Computed properties of Sb4As2Te3S (Cm)

This crystal was derived from Sb2AsS2 (C2/m) by replacing 75% of the S by Te in an ordered pattern.

Method
Structure relaxed by r2SCAN+D3(BJ) in the program VASP. Relaxed separately: rev-vdW-DF2 (VASP).

Computing times, on virtual CPUs of a shared Intel Xeon server
Method | k-points | One run
r2SCAN+D3(BJ) (VASP) | 9×9×3 | 4.3 min on 6 CPUs
rev-vdW-DF2 (VASP) | 9×9×3 | 1.7 min on 4 CPUs
r2SCAN-L (VASP) | 9×9×3 | 4.5 min on 2 CPUs
HSE06+D3(BJ) (VASP) | 10×10×4 | 2.4 h on 16 CPUs
One run is the wall time to compute the 10-atom cell from scratch, at fixed geometry with those k-points, plus any analysis of its bands, orbitals and charges, which differs between methods. HSE06+D3(BJ) (VASP) takes its exact exchange from every second k-point along each axis.

The formation energy's elemental references include the S8 molecule. The density of states is a broadened average over interpolated bands, and can be 20% or more from the value at the Fermi level itself.

Structure
The crystal is monoclinic (Cm). Its primitive cell in POSCAR format:
Sb4As2Te3S
1.0
5.8041 -2.0611 0.1112
5.8041 2.0611 0.1112
-5.5214 0 12.1232
Te S As Sb
3 1 2 4
Direct
0.2157 0.2157 0.7162
0.7672 0.7672 0.2712
0.4232 0.4232 0.0844
0.623 0.623 0.9284
0.3961 0.3961 0.5222
0.585 0.585 0.4843
0.0303 0.0303 0.3385
0.9576 0.9576 0.6692
0.1858 0.1858 0.0894
0.8162 0.8162 0.8962

Properties
Method | Formation energy (eV/atom) | Volume per atom (Å³) | Density of states within 0.4 eV of E_F (states/eV per atom)
r2SCAN+D3(BJ) | −0.092 | 29.26 | 0.11
rev-vdW-DF2 | −0.083 | 28.85 | 0.23

It has no band gap in r2SCAN+D3(BJ), and the states at the Fermi level are mainly Te p and Sb p.

Stability
Its r2SCAN+D3(BJ) energy of mixing from Sb2AsS2 and Sb2AsTe2 in the C2/m structure is +11 meV/atom.